Computed properties of Y2SbSe (P4/mmm)

This crystal was modelled from In2SbTe (P4/mmm) by replacing Te by Se, then replacing In by Y.

Our DFT code relaxed the cell in r2SCAN, with our DFT code's soft PAW datasets, plane waves to 500 eV, Gaussian smearing of 0.1 eV. A copy was also relaxed with the hybrid HSE06 (our DFT code), PBEsol (our DFT code) and the machine-learned potential MACE-MPA-0.

Computing times, on virtual CPUs of a shared AMD EPYC server
Method | k-points | One run
r2SCAN (our DFT code) | 8×8×6 | 35 s on 1 CPU
r2SCAN (VASP) | 8×8×6 | not given
PBEsol (our DFT code) | 8×8×6 | 26 s on 1 CPU
MS-B86bl (VASP) | 8×8×6 | not given
SCAN (GPAW) | 8×8×6 | not given
HSE06 (our DFT code) | 7×7×5 | 38 s on 2 CPUs
MACE-MPA-0 | n/a | under 1 s on 1 CPU
One run is the wall time to compute the 4-atom cell from scratch, at fixed geometry with those k-points, plus any analysis of its bands, orbitals and charges, which differs between methods.

The Fermi velocity is from interpolated bands, which at times puts it 10 to 20% too low. HSE06 tends to make a metal's bands too wide and its moments too large, so a GGA is often nearer to measurement. The density of states is a broadened average over interpolated bands, and can be 20% or more from the value at the Fermi level itself.

The crystal is tetragonal (P4/mmm). Its primitive cell in POSCAR format:
Y2SbSe
1.0
4.2497 0 0
0 4.2497 0
0 0 5.9921
Y Sb Se
2 1 1
Direct
0 0 0
0.5 0.5 0.5
0 0 0.5
0.5 0.5 0

Property | r2SCAN | HSE06 | PBEsol | MACE-MPA-0
Formation energy (eV/atom) | −1.723 | −1.696 | −1.528 | −1.471
Volume per atom (Å³) | 27.05 | 26.78 | 25.99 | 27.24
Bulk modulus (GPa) | n/a | 73 | 74 | 62
Density of states at E_F (states/eV per atom) | 0.35 | 0.30 | 0.35 | n/a
Shear modulus (GPa) | n/a | 45 | 43 | 37
Debye temperature from elasticity (K) | n/a | 305 | 297 | 279
Highest phonon at Γ (cm⁻¹) | 207 | 209 | 214 | 178
Mean Fermi velocity (10⁵ m/s) | 7.3 | 8.3 | 7.1 | n/a

It has no band gap in r2SCAN, and the states at the Fermi level are mainly Y d. It has none in HSE06 either.

At 0 K, r2SCAN finds no imaginary vibration at the zone centre.